Relaxed structures: Ru2AgCu4

Biaxial strain was applied to Ru2AgCu4 in the (0001) plane. Positive strain is tensile. The atoms and the rest of the lattice relaxed, so that the only stress is the imposed one.

Ru2AgCu4 (R3m), +0.75% biaxial strain in the (0001) plane, relaxed in r2SCAN (VASP):
{"group": "R3m", "cell": {"a": 2.662, "c": 45.213}, "sites": [["Ag", "3a", 0, 0, 0.9978], ["Cu", "3a", 0, 0, 0.143], ["Cu", "3a", 0, 0, 0.2811], ["Cu", "3a", 0, 0, 0.4321], ["Cu", "3a", 0, 0, 0.5705], ["Ru", "3a", 0, 0, 0.7187], ["Ru", "3a", 0, 0, 0.8567]]}

Ru2AgCu4 (R3m), +0.75% biaxial strain in the (0001) plane, relaxed in PBEsol (VASP):
{"group": "R3m", "cell": {"a": 2.649, "c": 44.827}, "sites": [["Ag", "3a", 0, 0, 0.002], ["Cu", "3a", 0, 0, 0.4294], ["Cu", "3a", 0, 0, 0.5682], ["Cu", "3a", 0, 0, 0.7185], ["Cu", "3a", 0, 0, 0.857], ["Ru", "3a", 0, 0, 0.1432], ["Ru", "3a", 0, 0, 0.2817]]}

Ru2AgCu4 (R3m), +1.5% biaxial strain in the (0001) plane, relaxed in r2SCAN (VASP):
{"group": "R3m", "cell": {"a": 2.682, "c": 44.941}, "sites": [["Ag", "3a", 0, 0, 0.9978], ["Cu", "3a", 0, 0, 0.143], ["Cu", "3a", 0, 0, 0.2811], ["Cu", "3a", 0, 0, 0.432], ["Cu", "3a", 0, 0, 0.5705], ["Ru", "3a", 0, 0, 0.7187], ["Ru", "3a", 0, 0, 0.8567]]}

Ru2AgCu4 (R3m), +1.5% biaxial strain in the (0001) plane, relaxed in PBEsol (VASP):
{"group": "R3m", "cell": {"a": 2.668, "c": 44.568}, "sites": [["Ag", "3a", 0, 0, 0.998], ["Cu", "3a", 0, 0, 0.143], ["Cu", "3a", 0, 0, 0.2815], ["Cu", "3a", 0, 0, 0.4318], ["Cu", "3a", 0, 0, 0.5706], ["Ru", "3a", 0, 0, 0.7183], ["Ru", "3a", 0, 0, 0.8568]]}

Ru2AgCu4 (R3m), +2.25% biaxial strain in the (0001) plane, relaxed in r2SCAN (VASP):
{"group": "R3m", "cell": {"a": 2.702, "c": 44.674}, "sites": [["Ag", "3a", 0, 0, 0.9978], ["Cu", "3a", 0, 0, 0.143], ["Cu", "3a", 0, 0, 0.2811], ["Cu", "3a", 0, 0, 0.432], ["Cu", "3a", 0, 0, 0.5705], ["Ru", "3a", 0, 0, 0.7187], ["Ru", "3a", 0, 0, 0.8567]]}

Ru2AgCu4 (R3m), +2.25% biaxial strain in the (0001) plane, relaxed in PBEsol (VASP):
{"group": "R3m", "cell": {"a": 2.688, "c": 44.31}, "sites": [["Ag", "3a", 0, 0, 0.998], ["Cu", "3a", 0, 0, 0.143], ["Cu", "3a", 0, 0, 0.2815], ["Cu", "3a", 0, 0, 0.4318], ["Cu", "3a", 0, 0, 0.5706], ["Ru", "3a", 0, 0, 0.7183], ["Ru", "3a", 0, 0, 0.8568]]}

Ru2AgCu4 (R3m), +2.25% biaxial strain in the (0001) plane, other dimensions held, relaxed in r2SCAN (VASP):
{"group": "R3m", "cell": {"a": 2.702, "c": 45.476}, "sites": [["Ag", "3a", 0, 0, 0.998], ["Cu", "3a", 0, 0, 0.1432], ["Cu", "3a", 0, 0, 0.281], ["Cu", "3a", 0, 0, 0.4321], ["Cu", "3a", 0, 0, 0.5702], ["Ru", "3a", 0, 0, 0.7189], ["Ru", "3a", 0, 0, 0.8567]]}

Ru2AgCu4 (R3m), +2.25% biaxial strain in the (0001) plane, other dimensions held, relaxed in PBEsol (VASP):
{"group": "R3m", "cell": {"a": 2.688, "c": 45.083}, "sites": [["Ag", "3a", 0, 0, 0.9982], ["Cu", "3a", 0, 0, 0.1431], ["Cu", "3a", 0, 0, 0.2814], ["Cu", "3a", 0, 0, 0.4317], ["Cu", "3a", 0, 0, 0.5704], ["Ru", "3a", 0, 0, 0.7185], ["Ru", "3a", 0, 0, 0.8567]]}
